Fe2AsO5 (Imma)

This crystal was built from Fe2PO5 (I41/amd) by replacing P by As.

Structure relaxed by PBEsol in the program VASP. Relaxed separately: the machine-learned potential CHGNet 0.3.0.

Computing times, on virtual CPUs of a shared server
Method | k-points | One run
PBEsol (VASP) | 6×6×6 | 3.4 min on 12 CPUs
CHGNet 0.3.0 | n/a | under 1 s on 1 CPU
One run is the wall time to compute the 16-atom cell from scratch, at fixed geometry with those k-points, plus any analysis of its bands, orbitals and charges, which differs between methods.

To within 0.02 Å, the relaxed crystal has the higher symmetry I41/amd. A machine-learned potential finds that this structure, once disturbed, distorts and gains at least 13 meV per atom. In a test of crystals so near a higher symmetry, about one in twenty had stopped over 1 meV per atom short of its minimum. PBEsol often misses the gap of magnetic compounds like this one. Bulk Fe2AsO5 was computed with one antiparallel order, which can lower its symmetry. At its relaxed geometry under PBEsol, the parallel order ends about 140 meV per magnetic atom higher, and no other order was tried.

The crystal is orthorhombic (Imma). Its primitive cell in POSCAR format:
Fe2AsO5
1.0
0 -5.534 0
-5.533 0 0
2.7665 -2.767 -6.3035
O As Fe
10 2 4
Direct
0.25 0.25 0.4999
0.5 0.5 0.0001
0.186 0.0731 0.1463
0.0731 0.186 0.8537
0.0731 0.6677 0.8537
0.564 0.6769 0.3537
0.6678 0.0731 0.1463
0.6769 0.0823 0.6463
0.6769 0.564 0.6463
0.0822 0.6769 0.3537
0 0 0
0.75 0.75 0.5
0.375 0.375 0.75
0.375 0.375 0.25
0.375 0.875 0.25
0.875 0.375 0.75

Method | Formation energy (eV/atom) | Volume per atom (Å³)
PBEsol | −1.209 | 12.06
CHGNet 0.3.0 | n/a | 12.79

It has no band gap in PBEsol, and the states at the Fermi level are mainly Fe d.

At 0 K, CHGNet 0.3.0 finds it unstable, with imaginary vibration at the zone centre (down to 73i cm⁻¹).